Relaxed structures: MoPdNi2Ge2

Superlattices of MoPdNi2Ge2 and MoPdCo2Ge2 were built with (001) interfaces. Each has n planes of Ni and then n of Co, and n was varied. Each stands free: its atoms and lattice relaxed, so the two kinds of layer share one in-plane lattice. The two pure crystals are given unstrained, in the same structure.

MoPdCoNiGe2 (P4mm), 1 + 1 superlattice, relaxed in PBEsol (GPAW):
{"group": "P4mm", "cell": {"a": 3.621, "c": 12.24}, "sites": [["Co", "2c", 0, 0.5, 0.4965], ["Ge", "1a", 0, 0, 0.3749], ["Ge", "1a", 0, 0, 0.8738], ["Ge", "1b", 0.5, 0.5, 0.1276], ["Ge", "1b", 0.5, 0.5, 0.6236], ["Mo", "1b", 0.5, 0.5, 0.3347], ["Mo", "1b", 0.5, 0.5, 0.827], ["Ni", "2c", 0, 0.5, 0.9989], ["Pd", "1a", 0, 0, 0.1763], ["Pd", "1a", 0, 0, 0.6711]]}

MoPdCoNiGe2 (P4mm), 2 + 2 superlattice, relaxed in r2SCAN (VASP):
{"group": "P4mm", "cell": {"a": 3.64, "c": 24.5}, "sites": [["Co", "2c", 0, 0.5, 0.2494], ["Co", "2c", 0, 0.5, 0.4971], ["Ge", "1a", 0, 0, 0.1894], ["Ge", "1a", 0, 0, 0.4371], ["Ge", "1a", 0, 0, 0.686], ["Ge", "1a", 0, 0, 0.9381], ["Ge", "1b", 0.5, 0.5, 0.0648], ["Ge", "1b", 0.5, 0.5, 0.3127], ["Ge", "1b", 0.5, 0.5, 0.5596], ["Ge", "1b", 0.5, 0.5, 0.8118], ["Mo", "1b", 0.5, 0.5, 0.1688], ["Mo", "1b", 0.5, 0.5, 0.4158], ["Mo", "1b", 0.5, 0.5, 0.6622], ["Mo", "1b", 0.5, 0.5, 0.915], ["Ni", "2c", 0, 0.5, 0.0007], ["Ni", "2c", 0, 0.5, 0.7481], ["Pd", "1a", 0, 0, 0.0895], ["Pd", "1a", 0, 0, 0.3368], ["Pd", "1a", 0, 0, 0.5845], ["Pd", "1a", 0, 0, 0.8373]]}

MoPdCoNiGe2 (P4mm), 2 + 2 superlattice, relaxed in PBEsol (GPAW):
{"group": "P4mm", "cell": {"a": 3.62, "c": 24.495}, "sites": [["Co", "2c", 0, 0.5, 0.2494], ["Co", "2c", 0, 0.5, 0.4972], ["Ge", "1a", 0, 0, 0.1887], ["Ge", "1a", 0, 0, 0.4365], ["Ge", "1a", 0, 0, 0.6858], ["Ge", "1a", 0, 0, 0.9379], ["Ge", "1b", 0.5, 0.5, 0.065], ["Ge", "1b", 0.5, 0.5, 0.3133], ["Ge", "1b", 0.5, 0.5, 0.5604], ["Ge", "1b", 0.5, 0.5, 0.8122], ["Mo", "1b", 0.5, 0.5, 0.1686], ["Mo", "1b", 0.5, 0.5, 0.4159], ["Mo", "1b", 0.5, 0.5, 0.6622], ["Mo", "1b", 0.5, 0.5, 0.9148], ["Ni", "2c", 0, 0.5, 0.0007], ["Ni", "2c", 0, 0.5, 0.7483], ["Pd", "1a", 0, 0, 0.0893], ["Pd", "1a", 0, 0, 0.3365], ["Pd", "1a", 0, 0, 0.5844], ["Pd", "1a", 0, 0, 0.8374]]}

MoPdCo2Ge2 (P4mm), relaxed in PBEsol (GPAW):
{"group": "P4mm", "cell": {"a": 3.643, "c": 6.034}, "sites": [["Co", "2c", 0, 0.5, 0.9938], ["Ge", "1a", 0, 0, 0.7492], ["Ge", "1b", 0.5, 0.5, 0.2513], ["Mo", "1b", 0.5, 0.5, 0.6676], ["Pd", "1a", 0, 0, 0.3443]]}
